Computed properties of Hf2ZrTiS2Se6 (Cm)

This crystal was built from HfZrSSe3 (C2/m; itself made from HfSe2 by substitution) by replacing 50% of the Zr by Ti in an ordered pattern.

How was it computed?
Structure relaxed by r2SCAN+D3(BJ) in the program VASP. Also run on that structure: the hybrid HSEsol (VASP). Relaxed separately: rev-vdW-DF2 (VASP).

Computing times, on virtual CPUs of a shared Intel Xeon server
Method | k-points | One run
r2SCAN+D3(BJ) (VASP) | 8×5×8 | not given
r2SCAN+D3(BJ) (GPAW) | 8×5×8 | 28 min on 8 CPUs
rev-vdW-DF2 (VASP) | 8×5×8 | not given
r2SCAN (VASP) | 8×5×8 | not given
HSEsol (VASP) | 4×3×4 | not given
One run is the wall time to compute the 12-atom cell from scratch, at fixed geometry with those k-points, plus any analysis of its bands, orbitals and charges, which differs between methods.

The formation energy's elemental references include the S8 molecule. The density of states is a broadened average over interpolated bands, and can be 20% or more from the value at the Fermi level itself.

What does the calculation predict?
Band gap (eV): r2SCAN+D3(BJ) gives 0.21, HSEsol gives 0.50, rev-vdW-DF2 gives 0.00
Formation energy (eV/atom): r2SCAN+D3(BJ) gives −1.573, rev-vdW-DF2 gives −1.387
Volume per atom (Å³): r2SCAN+D3(BJ) gives 23.76, rev-vdW-DF2 gives 23.45
Density of states within 0.4 eV of E_F (states/eV per atom): rev-vdW-DF2 gives 0.18

The r2SCAN+D3(BJ) gap is so narrow that the bands may be crossed or inverted.

What is known of its stability?
Its r2SCAN+D3(BJ) energy of mixing from HfZrSSe3 and HfTiSSe3 in the C2/m structure is +4 meV/atom.

Where are the atoms?
data_Hf2ZrTiS2Se6
_symmetry_space_group_name_H-M 'Cm'
_symmetry_Int_Tables_number 8
_cell_length_a 25.175
_cell_length_b 3.677
_cell_length_c 6.364
_cell_angle_alpha 90
_cell_angle_beta 104.56
_cell_angle_gamma 90
loop_
_atom_site_label
_atom_site_fract_x
_atom_site_fract_y
_atom_site_fract_z
S1 0.9426 0 0.611
S2 0.0573 0 0.3902
Se1 0.3147 0 0.6333
Se2 0.8122 0 0.1577
Se3 0.4341 0 0.1021
Se4 0.565 0 0.9005
Se5 0.1865 0 0.8634
Se6 0.6877 0 0.3434
Ti1 0.2497 0 0.2477
Zr1 0.7508 0 0.7487
Hf1 0.9995 0 0.0007
Hf2 0.5 0 0.501